Trigonal CaTiO2Te from first principles

CaTiO2Te was modelled from CaTiO2Se (P3m1; itself made from Pr2O2S by substitution) by replacing Se by Te.

Method
PBE: plane-wave DFT (our DFT code), gave the structure
MACE-MPA-0: machine-learned potential, relaxed for itself

Computing times, on virtual CPUs of a shared Intel Xeon (Granite Rapids) server
Method | k-points | One run
PBE (our DFT code) | 11×11×5 | 14 s on 1 CPU
r2SCAN (VASP) | 11×11×5 | not given
MACE-MPA-0 | n/a | under 1 s on 1 CPU
One run is the wall time to compute the 5-atom cell from scratch, at fixed geometry with those k-points, plus any analysis of its bands, orbitals and charges, which differs between methods.

The density of states is a broadened average over interpolated bands, and can be 20% or more from the value at the Fermi level itself.

Structure
The crystal is trigonal (P3m1). Its primitive cell in POSCAR format:
CaTiO2Te
1.0
3.6602 0 0
-1.8301 3.1699 0
0 0 7.2221
O Ca Ti Te
2 1 1 1
Direct
0.3333 0.6667 0.587
0.6667 0.3333 0.359
0.6667 0.3333 0.6873
0.3333 0.6667 0.323
0 0 0.0437

Properties
Property | PBE | MACE-MPA-0
Formation energy (eV/atom) | −2.255 | −2.334
Volume per atom (Å³) | 16.76 | 16.60
Bulk modulus (GPa) | 84 | 78
Density of states at E_F (states/eV per atom) | 0.24 | n/a
Shear modulus (GPa) | 30 | 25
Debye temperature from elasticity (K) | 321 | 298
Highest phonon at Γ (cm⁻¹) | 549 | 517

It has no band gap in PBE, and the states at the Fermi level are mainly Ti d.

Stability
At 0 K, PBE finds no imaginary vibration at the zone centre, though MACE-MPA-0 finds it unstable, with imaginary vibration in a supercell of 40 atoms (down to 65i cm⁻¹).